Relaxed structures: HfO2

Films of HfO2 with (001) faces were cut to different thicknesses. Each has the bulk's composition, and bare surfaces. The in-plane lattice was held at the bulk's, and all atoms relaxed.

HfO2 (Pbca), relaxed in PBE (Quantum ESPRESSO):
{"group": "Pbca", "cell": {"a": 5.192, "b": 5.338, "c": 10.23}, "sites": [["Hf", "8c", 0.0411, 0.6559, 0.8622], ["O", "8c", 0.1754, 0.1608, 0.4681], ["O", "8c", 0.2477, 0.0891, 0.2245]]}

The (001) surface of HfO2 (Pbca), 5.1 Å film, relaxed in PBE (Quantum ESPRESSO):
12
Lattice="5.1923 0 0 0 5.3377 0 0 0 17.4399" pbc="T T F"
O 1.056 1.921 6.589
O 1.54 4.59 6.589
Hf 2.202 0.749 7.66
Hf 0.394 3.418 7.66
O 3.833 2.159 8.259
O 3.955 4.828 8.259
O 1.237 2.159 9.181
O 1.359 4.828 9.181
Hf 4.798 0.749 9.78
Hf 2.99 3.418 9.78
O 3.652 1.921 10.851
O 4.136 4.59 10.851

The (001) surface of HfO2 (Pbca), 10.2 Å film, relaxed in PBE (Quantum ESPRESSO):
24
Lattice="5.1923 0 0 0 5.3377 0 0 0 22.5311" pbc="T T F"
O 1.636 2.542 6.585
O 0.961 5.211 6.585
Hf 2.225 0.956 7.627
Hf 0.371 3.624 7.627
O 3.95 2.323 8.394
O 3.838 4.992 8.394
O 1.265 2.136 9.08
O 1.331 4.805 9.08
Hf 4.922 0.862 9.855
Hf 2.866 3.531 9.855
O 3.464 1.792 10.905
O 4.324 4.461 10.905
O 0.868 0.877 11.626
O 1.728 3.546 11.626
Hf 2.326 1.806 12.676
Hf 0.27 4.475 12.676
O 3.861 0.533 13.451
O 3.928 3.202 13.451
O 1.354 0.346 14.137
O 1.242 3.015 14.137
Hf 4.821 1.713 14.904
Hf 2.967 4.382 14.904
O 4.232 0.127 15.946
O 3.557 2.796 15.946

The (001) surface of HfO2 (Pbca), 15.3 Å film, relaxed in PBE (Quantum ESPRESSO):
36
Lattice="5.1923 0 0 0 5.3377 0 0 0 27.6223" pbc="T T F"
O 1.637 2.435 6.572
O 0.959 5.104 6.572
Hf 2.227 0.848 7.613
Hf 0.369 3.517 7.613
O 3.953 2.213 8.388
O 3.836 4.882 8.388
O 1.271 2.028 9.064
O 1.326 4.697 9.064
Hf 4.933 0.757 9.846
Hf 2.855 3.426 9.846
O 3.486 1.696 10.91
O 4.303 4.365 10.91
O 0.883 0.767 11.6
O 1.714 3.436 11.6
Hf 2.367 1.729 12.667
Hf 0.229 4.398 12.667
O 3.874 0.362 13.538
O 3.914 3.031 13.538
O 1.278 0.362 14.084
O 1.318 3.031 14.084
Hf 4.963 1.729 14.956
Hf 2.825 4.398 14.956
O 3.479 0.767 16.022
O 4.31 3.436 16.022
O 0.89 1.696 16.712
O 1.707 4.365 16.712
Hf 2.337 0.757 17.776
Hf 0.259 3.426 17.776
O 3.867 2.028 18.558
O 3.922 4.697 18.558
O 1.356 2.213 19.234
O 1.24 4.882 19.234
Hf 4.823 0.848 20.009
Hf 2.965 3.517 20.009
O 4.233 2.435 21.05
O 3.555 5.104 21.05
